Crystal record: Sn4GeS4Se6 (Cm)

The starting structure is that of SnSe2 (P-3m1), with 2/5 of the Se replaced by S and 1/5 of the Sn replaced by Ge in one ordered arrangement.

Our DFT code relaxed the cell in r2SCAN+D3(BJ), with our DFT code's soft PAW datasets, plane waves to 500 eV, Gaussian smearing of 0.02 eV. That geometry also served for the hybrid HSE06+D3(BJ) (our DFT code). A copy was also relaxed with rVV10 (our DFT code).

Computing times, on virtual CPUs of a shared AMD EPYC server
Method | k-points | One run
r2SCAN+D3(BJ) (our DFT code) | 6×3×6 | 2.5 min on 2 CPUs
r2SCAN+D3(BJ) (VASP) | 6×3×6 | not given
rVV10 (our DFT code) | 6×3×6 | 1.9 min on 2 CPUs
MS0 (VASP) | 6×3×6 | not given
GLLB-SC (GPAW) | 6×3×6 | not given
r2SCAN+D3(BJ)-ATM (our DFT code) | 6×3×6 | 73 s on 2 CPUs
HISS (our DFT code) | 4×2×4 | 1.7 min on 4 CPUs
HSE06+D3(BJ) (our DFT code) | 4×2×4 | 1.8 min on 4 CPUs
One run is the wall time to compute the 15-atom cell from scratch, at fixed geometry with those k-points, plus any analysis of its bands, orbitals and charges, which differs between methods. Semilocal runs correct the energies, forces and stresses of HISS (our DFT code) and HSE06+D3(BJ) (our DFT code) for a coarse k-mesh, and a single run's time leaves them out.

The formation energy's elemental references include the S8 molecule. The HSE06+D3(BJ) k-mesh is coarse, which can put its gap about 0.05 eV off.

Property | Method and value
Band gap (eV) | r2SCAN+D3(BJ) gives 0.71, HSE06+D3(BJ) gives 1.11, rVV10 gives 0.15
Formation energy (eV/atom) | r2SCAN+D3(BJ) gives −0.438, rVV10 gives −0.323
Volume per atom (Å³) | r2SCAN+D3(BJ) gives 24.43, rVV10 gives 25.08
Harmonic-mean electron mass (m_e) | r2SCAN+D3(BJ) gives 0.415, HSE06+D3(BJ) gives 0.404

In r2SCAN+D3(BJ) the gap is direct; the valence edge is mainly Se p.

At 0 K, the machine-learned potential PET-MAD-S 1.6+D3(BJ) finds no imaginary vibration in a supercell of 30 atoms.

The crystal is monoclinic (Cm). Its primitive cell in extended XYZ format, in Å:
15
Lattice="0 3.7172 0 -2.0401 0 8.627 11.4507 -1.8586 -0.0944" pbc="T T T"
S 6.847 1.859 8.492
S 3.087 1.859 6.941
S 6.211 0 1.576
S -0.074 1.859 1.813
Ge 0.667 1.859 6.866
Se 5.961 0 5.342
Se 2.73 0 0.038
Se 3.382 1.859 3.188
Se 0.628 0 5.063
Se 8.741 1.859 3.57
Se 9.528 0 6.644
Sn 0.038 0 0.032
Sn 8.784 0 1.638
Sn 6.056 1.859 3.375
Sn 3.288 0 5.151